Relaxed structures: Ba2FeTaO6

In Ba2FeTaO6, one O atom in 24 (next to 2 Ta) was replaced by N or S. All runs used one cell of 40 atoms, in which the atoms and the lattice relaxed.

Ba2FeTaO6 (P4/mmm), spin-polarized, not the ground state, relaxed in PBEsol:
{"group": "P4/mmm", "cell": {"a": 3.977, "c": 8.279}, "sites": [["Ba", "2g", 0, 0, 0.2268], ["Fe", "1c", 0.5, 0.5, 0], ["O", "2e", 0, 0.5, 0.5], ["O", "2f", 0, 0.5, 0], ["O", "2h", 0.5, 0.5, 0.2627], ["Ta", "1d", 0.5, 0.5, 0.5]]}

Ba2FeTaO6 (P4/mmm), spin-polarized, not the ground state, relaxed in HSE12s (doubtful):
{"group": "P4/mmm", "cell": {"a": 4.016, "c": 8.213}, "sites": [["Ba", "2g", 0, 0, 0.2263], ["Fe", "1c", 0.5, 0.5, 0], ["O", "2e", 0, 0.5, 0.5], ["O", "2f", 0, 0.5, 0], ["O", "2h", 0.5, 0.5, 0.2633], ["Ta", "1d", 0.5, 0.5, 0.5]]}

Ba2FeTaO6 (P4/mmm), spin-polarized, not the ground state, relaxed in HSE06 (doubtful):
{"group": "P4/mmm", "cell": {"a": 4.029, "c": 8.259}, "sites": [["Ba", "2g", 0, 0, 0.2262], ["Fe", "1c", 0.5, 0.5, 0], ["O", "2e", 0, 0.5, 0.5], ["O", "2f", 0, 0.5, 0], ["O", "2h", 0.5, 0.5, 0.2637], ["Ta", "1d", 0.5, 0.5, 0.5]]}

N substituting for O (next to 2 Ta) in Ba2FeTaO6 (P4/mmm), 1 in 24, spin-polarized, not the ground state, relaxed in PBEsol:
{"group": "Immm", "cell": {"a": 7.975, "b": 8.005, "c": 16.279}, "sites": [["Ba", "8m", 0.2475, 0, 0.3659], ["Ba", "8m", 0.2478, 0.5, 0.365], ["Fe", "8l", 0, 0.2496, 0.2503], ["N", "2b", 0, 0.5, 0.5], ["O", "2a", 0, 0, 0], ["O", "2c", 0, 0, 0.5], ["O", "2d", 0, 0.5, 0], ["O", "4i", 0, 0, 0.2493], ["O", "4j", 0, 0.5, 0.2496], ["O", "8k", 0.25, 0.25, 0.25], ["O", "8l", 0, 0.2467, 0.3775], ["O", "8l", 0, 0.2497, 0.1209], ["O", "8n", 0.2481, 0.254, 0], ["Ta", "4g", 0, 0.2504, 0], ["Ta", "4h", 0, 0.2562, 0.5]]}

N substituting for O (next to 2 Ta) in Ba2FeTaO6 (P4/mmm), 1 in 24, spin-polarized, not the ground state, relaxed in HSE12s:
{"group": "Immm", "cell": {"a": 8.011, "b": 8.035, "c": 16.348}, "sites": [["Ba", "8m", 0.2471, 0, 0.3668], ["Ba", "8m", 0.2484, 0.5, 0.3656], ["Fe", "8l", 0, 0.2499, 0.2505], ["N", "2b", 0, 0.5, 0.5], ["O", "2a", 0, 0, 0], ["O", "2c", 0, 0, 0.5], ["O", "2d", 0, 0.5, 0], ["O", "4i", 0, 0, 0.2493], ["O", "4j", 0, 0.5, 0.2497], ["O", "8k", 0.25, 0.25, 0.25], ["O", "8l", 0, 0.2464, 0.3788], ["O", "8l", 0, 0.2498, 0.1194], ["O", "8n", 0.2477, 0.2532, 0], ["Ta", "4g", 0, 0.2504, 0], ["Ta", "4h", 0, 0.2572, 0.5]]}

N substituting for O (next to 2 Ta) in Ba2FeTaO6 (P4/mmm), 1 in 24, spin-polarized, not the ground state, relaxed in HSE06:
{"group": "Immm", "cell": {"a": 8.03, "b": 8.056, "c": 16.438}, "sites": [["Ba", "8m", 0.2472, 0, 0.3668], ["Ba", "8m", 0.2484, 0.5, 0.3656], ["Fe", "8l", 0, 0.2498, 0.2506], ["N", "2b", 0, 0.5, 0.5], ["O", "2a", 0, 0, 0], ["O", "2c", 0, 0, 0.5], ["O", "2d", 0, 0.5, 0], ["O", "4i", 0, 0, 0.2493], ["O", "4j", 0, 0.5, 0.2498], ["O", "8k", 0.25, 0.25, 0.25], ["O", "8l", 0, 0.2465, 0.379], ["O", "8l", 0, 0.2498, 0.1192], ["O", "8n", 0.2477, 0.2532, 0], ["Ta", "4g", 0, 0.2504, 0], ["Ta", "4h", 0, 0.2572, 0.5]]}

S substituting for O (next to 2 Ta) in Ba2FeTaO6 (P4/mmm), 1 in 24, spin-polarized, not the ground state, relaxed in PBEsol:
40
Lattice="5.5719 5.5711 0.0111 -5.8337 5.8328 -0.0116 -0.1475 5.702 8.3418" pbc="T T T"
Ba -0.093 5.693 0.136
Ba -3.053 8.563 0.212
Ba -0.17 11.46 0.243
Ba 2.763 8.549 0.279
O 1.37 4.243 2.049
Fe 2.783 5.623 1.997
O 1.264 7.115 1.981
O -1.563 7.176 2.043
Fe -0.169 8.578 1.988
Fe -0.038 2.876 2.146
O -1.456 4.337 2.076
Fe -2.92 5.754 2.137
O 4.14 7.045 2.097
O -4.44 7.246 2.148
O 1.24 9.945 2.091
O -1.587 10.039 2.053
Ba -0.047 5.758 3.892
Ba 2.643 8.432 3.922
Ba -2.947 8.68 3.856
Ba -0.232 11.395 3.998
O 5.41 8.543 4.281
O -0.217 8.563 4.285
O 2.717 11.228 4.267
O -3.119 11.456 4.266
O -1.294 6.842 6.236
O 1.42 7.284 6.241
Ta -0.096 8.488 6.238
O 3.673 9.507 6.246
O -1.863 9.86 6.235
O 1.042 10.083 6.241
O -4.832 10.401 6.229
Ta 2.753 11.189 6.244
Ta -3.055 11.414 6.232
O -1.615 12.726 6.235
S 1.356 13.027 6.241
Ta -0.468 14.43 6.238
O -0.225 8.563 8.191
O 2.709 11.228 8.221
O -3.127 11.456 8.199
O -0.432 14.376 8.206

S substituting for O (next to 2 Ta) in Ba2FeTaO6 (P4/mmm), 1 in 24, spin-polarized, not the ground state, relaxed in HSE12s:
40
Lattice="5.6269 5.6266 0.0112 -6.0403 6.04 -0.012 -0.223 5.8333 8.1539" pbc="T T T"
Ba -0.17 5.752 0.217
Ba 2.712 8.634 0.207
Ba -3.21 8.782 0.208
Ba -0.311 11.68 0.213
O 1.318 4.356 2.026
O -1.624 4.453 2.016
Fe 2.833 5.629 1.987
O 4.111 7.141 2.027
O -1.723 7.348 2.019
O 1.135 7.333 1.959
Fe -0.247 8.71 1.952
O 1.112 10.19 2.021
O -1.83 10.287 2.02
Fe -0.04 2.877 2.09
Fe -3 5.836 2.055
O -4.699 7.54 2.076
Ba -0.111 5.846 3.829
Ba 2.617 8.575 3.833
Ba -3.129 8.841 3.834
Ba -0.384 11.585 3.824
O -3.336 11.797 4.146
O 5.42 8.667 4.164
O -0.329 8.79 4.177
O 2.616 11.47 4.157
O -1.642 7.286 6.095
O 1.148 7.275 6.1
Ta -0.153 8.619 6.098
O 1.212 10.058 6.101
O 4.045 10.092 6.106
O -1.887 10.38 6.094
O -4.834 10.496 6.088
Ta 2.674 11.423 6.103
Ta -3.234 11.706 6.092
S 0.974 13.066 6.1
O -2.076 13.328 6.094
Ta -0.651 14.747 6.097
O -0.337 8.79 8.018
O 2.608 11.47 8.05
O -3.344 11.797 8.037
O -0.628 14.707 8.042
